Tetragonal W2VSi2 from first principles

W2VSi2 was derived from Nb2VSi2 (P4/mbm) by replacing Nb by W.

How was it computed?
Our DFT code relaxed the cell in r2SCAN, with our DFT code's soft PAW datasets, plane waves to 500 eV, Gaussian smearing of 0.1 eV. A copy was also relaxed with PBEsol (our DFT code).

Computing times, on virtual CPUs of a shared AMD EPYC server
Method | k-points | One run
r2SCAN (our DFT code) | 5×5×9 | 41 s on 1 CPU
PBEsol (our DFT code) | 5×5×9 | 20 s on 1 CPU
r2SCAN+SOC (our DFT code) | 5×5×9 | 84 s on 1 CPU
MS-PBEl (VASP) | 5×5×9 | not given
HSE06 (our DFT code) | 5×5×9 | 62 s on 4 CPUs
One run is the wall time to compute the 10-atom cell from scratch, at fixed geometry with those k-points, plus any analysis of its bands, orbitals and charges, which differs between methods.

The resistivity is only the part that phonons cause in a perfect, ordered crystal, by the Boltzmann equation with harmonic phonons and no thermal expansion. In tests, half of 74 compounds measured 1.1 to 2 times r2SCAN's value, or 1.2 to 2.1 times PBEsol's, in part from their defects. A quarter measured more, carbides often several times as much, and a few about a third less than was computed. Spin-orbit coupling is left out, and can matter with W: in tests with Ta, W, Re, Ir and Pt, leaving it out put the resistivity 4 to 36% low. With a mean free path under about 3 nm a real metal's resistivity begins to saturate. That is left out, and may be why PBEsol puts titanium's and vanadium's about 25% high. Vanadium's is 60% high in r2SCAN, which makes its coupling too strong. The mean over directions is the inverse of the mean conductivity, and is near a polycrystal's value.

Where are the atoms?
data_W2VSi2
_symmetry_space_group_name_H-M 'P4/mbm'
_symmetry_Int_Tables_number 127
_cell_length_a 6.402
_cell_length_b 6.402
_cell_length_c 3.383
_cell_angle_alpha 90
_cell_angle_beta 90
_cell_angle_gamma 90
loop_
_atom_site_label
_atom_site_fract_x
_atom_site_fract_y
_atom_site_fract_z
Si1 0.1343 0.3657 0.5
V1 0 0 0.5
W1 0.3356 0.1644 0

What does the calculation predict?
Method | Formation energy (eV/atom) | Volume per atom (Å³) | Resistivity from phonons at 300 K (mean over directions), in μΩ cm | Bulk modulus (GPa)
r2SCAN | −0.151 | 13.87 | 86.7 | n/a
PBEsol | −0.202 | 13.77 | 82.4 | 242

It has no band gap in r2SCAN, and the states at the Fermi level are mainly V d and W d. It has none in HSE06 either.

What is known of its stability?
At 0 K, r2SCAN finds no imaginary vibration in a supercell of 160 atoms, though the machine-learned potential SevenNet-0 finds it unstable, with imaginary vibration at the zone centre (down to 53i cm⁻¹).